Relaxed structures: GeSiO4

In GeSiO4, every Ge atom was replaced by C, Sn or Hf. Each began in the structure of GeSiO4, and the atoms and the lattice relaxed within its symmetry.

CSiO4 (R-3m), unstable to distortion according to a learned potential, relaxed in PBE (VASP):
{"group": "R-3m", "cell": {"a": 4.864, "c": 23.87}, "sites": [["C", "6c", 0, 0, 0.4423], ["O", "3a", 0, 0, 0], ["O", "3b", 0, 0, 0.5], ["O", "18h", 0.0265, 0.5132, 0.2437], ["Si", "6c", 0, 0, 0.0676]]}

HfSiO4 (R-3m), relaxed in PBE (VASP):
{"group": "R-3m", "cell": {"a": 5.844, "c": 28.387}, "sites": [["Hf", "6c", 0, 0, 0.4316], ["O", "3a", 0, 0, 0], ["O", "3b", 0, 0, 0.5], ["O", "18h", 0.0292, 0.5146, 0.7429], ["Si", "6c", 0, 0, 0.0571]]}

SnSiO4 (R-3m), held on the lattice of GeSiO4, relaxed in PBE (VASP):
{"group": "R-3m", "cell": {"a": 5.462, "c": 26.761}, "sites": [["O", "3a", 0, 0, 0], ["O", "3b", 0, 0, 0.5], ["O", "18h", 0.0267, 0.5133, 0.743], ["Si", "6c", 0, 0, 0.0574], ["Sn", "6c", 0, 0, 0.4324]]}
